Computed properties of Sn2PtSe6 (P-31m)

The starting structure is that of SnSe2 (P-3m1), with 1/3 of the Sn replaced by Pt in one ordered arrangement.

Method
Our DFT code relaxed the cell in r2SCAN+rVV10, with our DFT code's soft PAW datasets, plane waves to 500 eV, Gaussian smearing of 0.02 eV. That geometry also served for the hybrid HSE06 (our DFT code) and the hybrid HSEsol (our DFT code). A copy was also relaxed with rVV10 (our DFT code).

Computing times, on virtual CPUs of a shared AMD EPYC server
Method | k-points | One run
r2SCAN+rVV10 (our DFT code) | 4×4×4 | 35 s on 1 CPU
r2SCAN+rVV10 (VASP) | 4×4×4 | not given
rVV10 (our DFT code) | 4×4×4 | 22 s on 1 CPU
r2SCAN+rVV10+SOC (our DFT code) | 4×4×4 | 39 s on 2 CPUs
HSE06 (our DFT code) | 3×3×3 | 38 s on 2 CPUs
HSEsol (our DFT code) | 3×3×3 | 34 s on 2 CPUs
One run is the wall time to compute the 9-atom cell from scratch, at fixed geometry with those k-points, plus any analysis of its bands, orbitals and charges, which differs between methods.

Spin-orbit coupling is left out of the properties listed below, though the crystal holds Pt. HSEsol is HSE06's screened hybrid on PBEsol in place of PBE.

Structure
data_Sn2PtSe6
_symmetry_space_group_name_H-M 'P-31m'
_symmetry_Int_Tables_number 162
_cell_length_a 6.539
_cell_length_b 6.539
_cell_length_c 6.122
_cell_angle_alpha 90
_cell_angle_beta 90
_cell_angle_gamma 120
loop_
_atom_site_label
_atom_site_fract_x
_atom_site_fract_y
_atom_site_fract_z
Se1 0 0.3103 0.2434
Sn1 0.3333 0.6667 0
Pt1 0 0 0

Sn has 6 Se at 2.71 Å; Pt has 6 Se at 2.52 Å.

Properties
Band gap (eV): r2SCAN+rVV10 gives 1.07, HSE06 gives 1.50, rVV10 gives 0.35, HSEsol gives 1.44
Formation energy (eV/atom): r2SCAN+rVV10 gives −0.470, rVV10 gives −0.346
Volume per atom (Å³): r2SCAN+rVV10 gives 25.19, rVV10 gives 25.70
Bulk modulus (GPa): rVV10 gives 36
Harmonic-mean electron mass (m_e): r2SCAN+rVV10 gives 0.494, rVV10 gives 0.096
Harmonic-mean hole mass (m_e): r2SCAN+rVV10 gives 0.38, rVV10 gives 0.13
Shear modulus (GPa): rVV10 gives 18
Highest TO phonon at Γ (cm⁻¹): rVV10 gives 214

In r2SCAN+rVV10 the gap is indirect; the valence edge is mainly Se p; the conduction edge is mainly Se p and Pt d.

Stability
At 0 K, rVV10 finds no imaginary vibration at the zone centre.